Relaxed structures: CdHgSTe

Biaxial strain was applied to CdHgSTe in the (0001) plane. Positive strain is tensile. Indices refer to the conventional cell of the ordered crystal (P3m1). The atoms and the rest of the lattice relaxed, so that the only stress is the imposed one.

CdHgSTe (P3m1), -0.5% biaxial strain in the (0001) plane, relaxed in PBEsol (VASP):
{"group": "P3m1", "cell": {"a": 4.352, "c": 7.2}, "sites": [["Cd", "1a", 0, 0, 0.5277], ["Hg", "1c", "2/3", "1/3", 0.9799], ["S", "1a", 0, 0, 0.8768], ["Te", "1c", "2/3", "1/3", 0.3696]]}

CdHgSTe (P3m1), -1.5% biaxial strain in the (0001) plane, relaxed in PBEsol (VASP):
{"group": "P3m1", "cell": {"a": 4.308, "c": 7.259}, "sites": [["Cd", "1a", 0, 0, 0.5296], ["Hg", "1c", "2/3", "1/3", 0.9817], ["S", "1a", 0, 0, 0.8752], ["Te", "1c", "2/3", "1/3", 0.3675]]}

CdHgSTe (P3m1), -1.5% biaxial strain in the (0001) plane, other dimensions held, relaxed in PBEsol (VASP):
{"group": "P3m1", "cell": {"a": 4.308, "c": 7.168}, "sites": [["Cd", "1a", 0, 0, 0.5287], ["Hg", "1c", "2/3", "1/3", 0.9799], ["S", "1a", 0, 0, 0.877], ["Te", "1c", "2/3", "1/3", 0.3685]]}
